Relaxed structures: TiTaSi4

In TiTaSi4, every Ta atom was replaced by V, Nb, Hf or W. Each began in the structure of TiTaSi4, and the atoms and the lattice relaxed within its symmetry.

TiHfSi4 (F222), held on the lattice of TiTaSi4, relaxed in PBE (Quantum ESPRESSO):
{"group": "F222", "cell": {"a": 4.811, "b": 8.326, "c": 8.632}, "sites": [["Hf", "4b", 0, 0, 0.5], ["Si", "8f", 0, 0.1614, 0], ["Si", "8i", 0.25, 0.0926, 0.25], ["Ti", "4d", 0.25, 0.25, 0.75]]}
